Crystal record: YNiPb2 (Cmcm)

This crystal was modelled from YNiGe2 (Cmcm) by replacing Ge by Pb.

How was it computed?
r2SCAN: meta-GGA DFT (VASP), gave the structure
PBEsol: plane-wave DFT (VASP), relaxed for itself
MACE-MPA-0: machine-learned potential, relaxed for itself
SG4: plane-wave DFT (VASP), relaxed for itself

Computing times, on virtual CPUs of a shared Intel Xeon server
Method | k-points | One run
r2SCAN (VASP) | 8×8×8 | not given
r2SCAN (GPAW) | 8×8×8 | 21 min on 8 CPUs
PBEsol (VASP) | 8×8×8 | not given
SG4 (VASP) | 8×8×8 | not given
revTPSS (VASP) | 8×8×8 | not given
MACE-MPA-0 | n/a | under 1 s on 1 CPU
One run is the wall time to compute the 8-atom cell from scratch, at fixed geometry with those k-points, plus any analysis of its bands, orbitals and charges, which differs between methods.

A machine-learned potential finds that this structure, once disturbed, distorts and gains at least 77 meV per atom. The properties listed below are for a state with no moment on Ni. SG4 is a GGA for solids, built on the semiclassical atom's expansion to fourth order. The density of states is a broadened average over interpolated bands, and can be 20% or more from the value at the Fermi level itself.

Where are the atoms?
data_YNiPb2
_symmetry_space_group_name_H-M 'Cmcm'
_symmetry_Int_Tables_number 63
_cell_length_a 4.386
_cell_length_b 18.379
_cell_length_c 4.783
_cell_angle_alpha 90
_cell_angle_beta 90
_cell_angle_gamma 90
loop_
_atom_site_label
_atom_site_fract_x
_atom_site_fract_y
_atom_site_fract_z
Ni1 0 0.6806 0.25
Pb1 0 0.5462 0.25
Pb2 0 0.2563 0.25
Y1 0 0.1112 0.75

What does the calculation predict?
Property | Method and value
Formation energy (eV/atom) | r2SCAN gives −0.248, PBEsol gives −0.206, MACE-MPA-0 gives −0.158
Volume per atom (Å³) | r2SCAN gives 24.09, PBEsol gives 23.50, MACE-MPA-0 gives 24.96, SG4 gives 23.49
Density of states at E_F (states/eV per atom) | r2SCAN gives 0.46, PBEsol gives 0.49, SG4 gives 0.48

It has no band gap in r2SCAN, and the states at the Fermi level are mainly Ni d and Y d.

What is known of its stability?
At 0 K, MACE-MPA-0 finds it unstable, with imaginary vibration at the zone centre (down to 37i cm⁻¹).